Crystal record: FeBF5 (P4/n)

The starting structure is that of AgBF5 (P4/n), with Ag replaced by Fe.

VASP relaxed the atoms and the lattice in PBE+U, with PBE PAW potentials (B, F, Fe_pv), a 520 eV cutoff, Gaussian smearing of 0.05 eV, U = 5.3 eV on Fe d and 4×4×3 k-points along the computed cell's own vectors. r2SCAN was run once at that geometry, with no U, from the same starting spins. The spins are collinear and spin–orbit coupling is left out, so no moment has an orbital part. An atom's moment is the part within a sphere round it, so the atoms' moments needn't add up to the cell's. In a test, such moments on V to Ni lay typically 0.2 to 0.4 μB from measured ordered moments. In a test, a search of spin orders like the one below ended with antiparallel spins for three in four known antiferromagnets, and with parallel ones for seven in eight ferromagnets.

Computing times, on virtual CPUs of a shared Intel Xeon server
Method | k-points | Work | Runs | Total CPU time
PBE+U (VASP) | 4×4×3 | 1 cell of 28 atoms, relaxed | 10 | 12 h
r2SCAN (VASP) | 4×4×3 | 1 cell of 28 atoms, fixed geometry | 1 | 67 min
A total includes any relaxation, mostly from another method's geometry, and further runs for band edges, spin states, other properties or references, whose cells and meshes can differ.

The PBE+U formation energy is against the pure elements, each relaxed by the same method but with no U on Fe. It includes the fitted corrections of Wang et al. (2021) that the Materials Project uses: −0.462 eV for each F and −2.256 eV for each Fe. In a test on known compounds, such values lay typically 0.05 eV per atom from measured enthalpies, and over 0.18 in one case of ten. It doesn't show whether the crystal is stable against other compounds.

Net spin moment of the 28-atom cell: PBE+U gives 0.00 μB, r2SCAN gives 0.00 μB
Formation energy: PBE+U gives −2.940 eV/atom
Volume: PBE+U gives 12.43 Å³ per atom

In PBE+U the state given has antiparallel spins that cancel, and a gap at the computed k-points. Its spins started with sizes of 5 μB on Fe. The cell was doubled to hold this order. The crystal was first relaxed from a start with parallel spins, and two other patterns of signs were then tried at that geometry. The lower lay 10 meV per atom of Fe below the first state, so it was relaxed in its turn and is the one given. The first had parallel spins, with a net moment of 16.00 μB for this cell. An order that wasn't tried may lie lower. The relaxation kept the symmetry of the atoms and their starting spins. Any distortions of under 0.02 Å were then averaged out.

The crystal is tetragonal (P4/n). Its 28-atom cell in extended XYZ format, in Å:
28
Lattice="6.6296 0 0 0 6.6296 0 0 0 7.9194" pbc="T T T"
B 0 0 0
B 3.315 3.315 0
B 0 0 3.96
B 3.315 3.315 3.96
F 3.315 0 2.763
F 0 3.315 1.197
F 4.447 3.594 3.153
F 0.279 5.498 3.153
F 3.594 2.183 0.807
F 1.132 0.279 0.807
F 5.498 6.351 0.807
F 3.036 4.447 0.807
F 6.351 1.132 3.153
F 2.183 3.036 3.153
F 3.315 0 6.722
F 0 3.315 5.157
F 4.447 3.594 7.112
F 0.279 5.498 7.112
F 3.594 2.183 4.767
F 1.132 0.279 4.767
F 5.498 6.351 4.767
F 3.036 4.447 4.767
F 6.351 1.132 7.112
F 2.183 3.036 7.112
Fe 0 3.315 3.175
Fe 3.315 0 0.784
Fe 0 3.315 7.135
Fe 3.315 0 4.744

Spin moments in μB, in the same order of atoms:
PBE+U: 0.00 0.00 0.00 0.00 0.00 0.00 0.01 0.01 0.01 0.01 0.01 0.01 0.01 0.01 0.00 0.00 −0.01 −0.01 −0.01 −0.01 −0.01 −0.01 −0.01 −0.01 3.79 3.79 −3.79 −3.79
r2SCAN: 0.00 0.00 0.00 0.00 0.00 0.00 0.02 0.02 0.02 0.02 0.02 0.02 0.02 0.02 0.00 0.00 −0.02 −0.02 −0.02 −0.02 −0.02 −0.02 −0.02 −0.02 3.70 3.70 −3.70 −3.70